Relaxed structures: MoReS3Te

In MoReS3Te, one Mo atom in 4 (3-fold site) was replaced by Sb or Bi. All runs used one cell of 24 atoms, in which the atoms and the lattice relaxed.

MoReS3Te (Pm), relaxed in r2SCAN+rVV10:
{"group": "Pm", "cell": {"a": 5.622, "b": 3.232, "c": 13.194, "beta": 90.33}, "sites": [["Mo", "1a", 0.1828, 0, 0.2478], ["Mo", "1b", 0.3119, 0.5, 0.7527], ["Re", "1a", 0.8588, 0, 0.7511], ["Re", "1b", 0.6494, 0.5, 0.2471], ["S", "1a", 0.1685, 0, 0.8713], ["S", "1a", 0.8302, 0, 0.1368], ["S", "1a", 0.8314, 0, 0.3587], ["S", "1b", 0.3312, 0.5, 0.1286], ["S", "1b", 0.337, 0.5, 0.3659], ["S", "1b", 0.6651, 0.5, 0.6466], ["Te", "1a", 0.1657, 0, 0.5973], ["Te", "1b", 0.6679, 0.5, 0.8962]]}

MoReS3Te (Pm), relaxed in rVV10:
{"group": "Pm", "cell": {"a": 5.689, "b": 3.278, "c": 13.228, "beta": 90.46}, "sites": [["Mo", "1a", 0.3115, 0, 0.7526], ["Mo", "1b", 0.1859, 0.5, 0.248], ["Re", "1a", 0.6499, 0, 0.2473], ["Re", "1b", 0.8555, 0.5, 0.7507], ["S", "1a", 0.3316, 0, 0.1267], ["S", "1a", 0.3391, 0, 0.3682], ["S", "1a", 0.6626, 0, 0.6446], ["S", "1b", 0.1671, 0.5, 0.8721], ["S", "1b", 0.8321, 0.5, 0.1358], ["S", "1b", 0.8344, 0.5, 0.3603], ["Te", "1a", 0.6669, 0, 0.8993], ["Te", "1b", 0.1635, 0.5, 0.5944]]}

Sb substituting for Mo (3-fold site) in MoReS3Te (Pm), 1 in 4, relaxed in r2SCAN+rVV10:
24
Lattice="0 -6.5137 0 5.7938 -3.2569 0.0101 0.0219 3.2569 13.241" pbc="T T T"
S 3.866 -6.514 1.795
S 3.847 -3.257 1.802
S 0.98 -4.893 1.875
S 0.98 -1.621 1.875
Mo 4.762 -8.138 3.327
Re 2.024 -6.514 3.309
Mo 4.762 -4.889 3.327
Re 1.99 -3.257 3.31
S 3.844 -6.514 4.843
S 0.99 -4.893 4.76
S 3.827 -3.257 4.83
S 0.99 -1.621 4.76
Te 4.983 -4.754 7.953
Te 4.983 -1.76 7.953
S 1.975 -3.257 8.291
S 1.751 0 8.434
Mo 3.703 -3.257 9.9
Re 1.089 -1.789 9.914
Re 1.089 1.789 9.914
Sb 3.712 0 10.112
S 4.999 -4.737 11.398
S 4.999 -1.777 11.398
Te 1.99 -3.257 11.956
Te 1.653 0 11.976

Sb substituting for Mo (3-fold site) in MoReS3Te (Pm), 1 in 4, relaxed in rVV10:
24
Lattice="0 -6.6262 0 5.8836 -3.3131 0.0138 0.0306 3.3131 13.2346" pbc="T T T"
S 3.922 -6.626 1.774
S 3.906 -3.313 1.777
S 0.988 -4.977 1.852
S 0.988 -1.649 1.852
Mo 4.829 -8.279 3.324
Re 2.044 -6.626 3.306
Mo 4.829 -4.973 3.324
Re 2.018 -3.313 3.304
S 0.998 -4.975 4.775
S 3.881 -3.313 4.846
S 0.998 -1.651 4.775
S 3.897 -6.626 4.859
Te 5.068 -4.837 7.907
Te 5.068 -1.789 7.907
S 2.016 -3.313 8.265
S 1.793 0 8.422
Mo 3.768 -3.313 9.898
Re 1.116 -1.821 9.911
Re 1.116 1.821 9.911
Sb 3.811 0 10.13
S 5.092 -4.801 11.425
S 5.092 -1.825 11.425
Te 2.03 -3.313 11.993
Te 1.706 0 12.018

Bi substituting for Mo (3-fold site) in MoReS3Te (Pm), 1 in 4, relaxed in r2SCAN+rVV10:
24
Lattice="0 -6.45 0 5.8479 -3.225 -0.0063 -0.0153 3.225 13.3809" pbc="T T T"
S 3.887 -6.45 1.728
S 3.866 -3.225 1.74
S 0.977 -4.855 1.819
S 0.977 -1.595 1.819
Mo 4.796 -8.055 3.263
Re 2.053 -6.45 3.259
Mo 4.796 -4.845 3.263
Re 2.004 -3.225 3.252
S 0.991 -4.847 4.71
S 0.991 -1.603 4.71
S 3.88 -6.45 4.792
S 3.853 -3.225 4.769
Te 4.976 -4.729 7.866
Te 4.976 -1.721 7.866
S 1.726 0 8.674
S 2.023 -3.225 8.801
Mo 4.154 -3.225 10.12
Re 0.753 -1.624 10.093
Re 0.753 1.624 10.093
Bi 3.928 0 10.174
S 4.973 -4.672 11.844
S 4.973 -1.778 11.844
Te 2.02 -3.225 11.892
Te 1.667 0 12.105

Bi substituting for Mo (3-fold site) in MoReS3Te (Pm), 1 in 4, relaxed in rVV10:
24
Lattice="0 -6.5522 0 5.9314 -3.2761 0.0049 0.0101 3.2761 13.4074" pbc="T T T"
S 3.938 -6.552 1.726
S 3.924 -3.276 1.731
S 0.985 -4.929 1.811
S 0.985 -1.623 1.811
Mo 4.859 -8.186 3.281
Re 2.068 -6.552 3.273
Mo 4.859 -4.919 3.281
Re 2.034 -3.276 3.264
S 0.995 -4.919 4.743
S 0.995 -1.634 4.743
S 3.925 -6.552 4.826
S 3.903 -3.276 4.808
Te 5.079 -4.813 7.84
Te 5.079 -1.739 7.84
S 1.776 0 8.665
S 2.088 -3.276 8.808
Mo 4.258 -3.276 10.148
Re 0.789 -1.641 10.109
Re 0.789 1.641 10.109
Bi 4.012 0 10.199
S 5.075 -4.742 11.904
Te 2.075 -3.276 11.943
S 5.075 -1.81 11.904
Te 1.73 0 12.182
